Computed properties of Sc4HfZr3Ir4Co4 (P-43m)

Sc4HfZr3Ir4Co4 was built from ScHfIrCo (F-43m) by replacing 75% of the Hf by Zr in an ordered pattern.

How was it computed?
We optimised the atoms and lattice with plane-wave PBEsol in Quantum ESPRESSO, keeping the symmetry. We then ran r2SCAN (VASP) on the result. For comparison we relaxed it with the machine-learned potential PET-OMat-S.

Computing times, on virtual CPUs of a shared AMD EPYC server
Method | k-points | One run
PBEsol (Quantum ESPRESSO) | 5×5×5 | 5.4 min on 8 CPUs
r2SCAN (VASP) | 5×5×5 | not given
TASK (VASP) | 5×5×5 | not given
PET-OMat-S | n/a | under 1 s on 1 CPU
One run is the wall time to compute the 16-atom cell from scratch, at fixed geometry with those k-points, plus any analysis of its bands, orbitals and charges, which differs between methods.

The density of states is a broadened average over interpolated bands, and can be 20% or more from the value at the Fermi level itself. The spins were started parallel, and another order may lie lower.

Where are the atoms?
The crystal is cubic (P-43m). Its primitive cell in POSCAR format:
Sc4HfZr3Ir4Co4
1.0
0 -4.496 -4.496
0 -4.496 4.496
-6.3583 0 0
Sc Co Zr Hf Ir
4 4 3 1 4
Direct
0 0 0
0 0.5 0.5
0.5 0 0.5
0.5 0.5 0
0.7512 0.7512 0.7488
0.7512 0.2488 0.2512
0.2488 0.7512 0.2512
0.2488 0.2488 0.7488
0.5 0.5 0.5
0.5 0 0
0 0.5 0
0 0 0.5
0.2491 0.2491 0.2509
0.2491 0.7509 0.7491
0.7509 0.2491 0.7491
0.7509 0.7509 0.2509

What is known of its stability?
At 0 K, PET-OMat-S finds no imaginary vibration at the zone centre.

What does the calculation predict?
Property | Method and value
Formation energy (eV/atom) | PBEsol gives −0.652, PET-OMat-S gives −0.696
Spin moment per atom (μB) | PBEsol gives 0.22, r2SCAN gives 0.26
Volume per atom (Å³) | PBEsol gives 16.07, PET-OMat-S gives 16.78
Bulk modulus (GPa) | PET-OMat-S gives 149
Density of states within 0.4 eV of E_F (states/eV per atom) | PBEsol gives 0.66, r2SCAN gives 0.36

It has no band gap in PBEsol.